Computed properties of Ti2Pt6CuAg3 (Cm)

This crystal was derived from TiPd3Au2 (Cmmm) by replacing Pd by Pt, then replacing Au by Ag, then replacing 25% of the Ag by Cu in an ordered pattern.

Our DFT code relaxed the cell in r2SCAN, with our DFT code's soft PAW datasets, plane waves to 500 eV, Gaussian smearing of 0.1 eV. A copy was also relaxed with the hybrid HSE06 (our DFT code), PBEsol (our DFT code) and the machine-learned potential PET-OMAD-S.

Computing times, on virtual CPUs of a shared AMD EPYC server
Method | k-points | One run
r2SCAN (our DFT code) | 6×6×5 | 2.9 min on 1 CPU
r2SCAN (GPAW) | 6×6×5 | not given
PBEsol (our DFT code) | 6×6×5 | 1.9 min on 1 CPU
r2SCAN+SOC (our DFT code) | 6×6×5 | 2.2 min on 4 CPUs
HSE06 (our DFT code) | 6×6×5 | 2.3 min on 8 CPUs
PET-OMAD-S | n/a | under 1 s on 1 CPU
PBEsol+DMFT (w2dynamics) | 6×6×6 | not given
One run is the wall time to compute the 12-atom cell from scratch, at fixed geometry with those k-points, plus any analysis of its bands, orbitals and charges, which differs between methods. DMFT's k-points and times are for primitive cells, which can have fewer atoms, and one run covers its bands and all the iterations of its loop.

HSE06 tends to make a metal's bands too wide and its moments too large, so a GGA is often nearer to measurement. The density of states is a broadened average over interpolated bands, and can be 20% or more from the value at the Fermi level itself.

The crystal is monoclinic, Cm (No. 8), with a = 8.084 Å, b = 7.534 Å, c = 6.358 Å, β = 108.5°. Its sites are Ti 2a (0.004, 0, 0.997), 2a (0.495, 0, 0.997); Pt 4b (0.249, 0.240, 0.995), 4b (0.080, 0.245, 0.322), 4b (0.421, 0.251, 0.681); Cu 2a (0.167, 0, 0.669); Ag 2a (0.668, 0, 0.669), 2a (0.335, 0, 0.342), 2a (0.831, 0, 0.330).

Property | r2SCAN | HSE06 | PBEsol | PET-OMAD-S
Formation energy (eV/atom) | −0.473 | −0.515 | −0.446 | −0.460
Volume per atom (Å³) | 15.31 | 15.32 | 14.97 | 14.97
Bulk modulus (GPa) | n/a | n/a | 210 | 193
Density of states within 0.4 eV of E_F (states/eV per atom) | 0.42 | 0.32 | 0.44 | n/a
Shear modulus (GPa) | n/a | n/a | 80 | 73
Debye temperature from elasticity (K) | n/a | n/a | 310 | 296

It has no band gap in r2SCAN, and the states at the Fermi level are mainly Pt d and Ti d. It has none in HSE06 either. Dynamical mean-field theory (PBEsol+DMFT in w2dynamics; U = 3.7 eV and J = 0.57 eV on Ti d) describes the paramagnet at 600 K. Such results depend on U and J. The paramagnet is a Fermi liquid. It has a mass enhancement of 1.1 and no large unscreened d moment.

At 0 K, PBEsol finds no imaginary vibration at the zone centre. Its r2SCAN energy of mixing from TiPt3Ag2 and TiPt3Cu2 in the Cmmm structure is +16 meV/atom.